Relaxed structures: WTeO3Se3

Hydrostatic pressure was applied to WTeO3Se3. The atoms and the lattice relaxed at each pressure.

WTeO3Se3 (Cmm2), at 1 GPa, relaxed in LDA (VASP):
{"group": "Cmm2", "cell": {"a": 7.683, "b": 9.419, "c": 5.408}, "sites": [["O", "2a", 0, 0, 0.574], ["O", "4d", 0.2325, 0, 0.9641], ["Se", "2b", 0, 0.5, 0.4041], ["Se", "4e", 0, 0.2365, 0.131], ["Te", "2b", 0, 0.5, 0.9398], ["W", "2a", 0, 0, 0.892]]}

WTeO3Se3 (Cmm2), at 2 GPa, relaxed in LDA (VASP):
{"group": "Cmm2", "cell": {"a": 7.66, "b": 9.326, "c": 5.34}, "sites": [["O", "2a", 0, 0, 0.5663], ["O", "4d", 0.2328, 0, 0.9625], ["Se", "2b", 0, 0.5, 0.4092], ["Se", "4e", 0, 0.2357, 0.1358], ["Te", "2b", 0, 0.5, 0.939], ["W", "2a", 0, 0, 0.8887]]}

WTeO3Se3 (Cmm2), at 3 GPa, relaxed in LDA (VASP):
{"group": "Cmm2", "cell": {"a": 7.639, "b": 9.237, "c": 5.285}, "sites": [["O", "2a", 0, 0, 0.5593], ["O", "4d", 0.233, 0, 0.9606], ["Se", "2b", 0, 0.5, 0.4145], ["Se", "4e", 0, 0.2349, 0.1403], ["Te", "2b", 0, 0.5, 0.9388], ["W", "2a", 0, 0, 0.8857]]}

WTeO3Se3 (Cmm2), at 4 GPa, relaxed in LDA (VASP):
{"group": "Cmm2", "cell": {"a": 7.512, "b": 7.653, "c": 5.905}, "sites": [["O", "2a", 0, 0, 0.4313], ["O", "4e", 0, 0.2371, 0.0898], ["Se", "2b", 0, 0.5, 0.5055], ["Se", "4d", 0.2385, 0, 0.8265], ["Te", "2b", 0, 0.5, 0.0924], ["W", "2a", 0, 0, 0.1382]]}
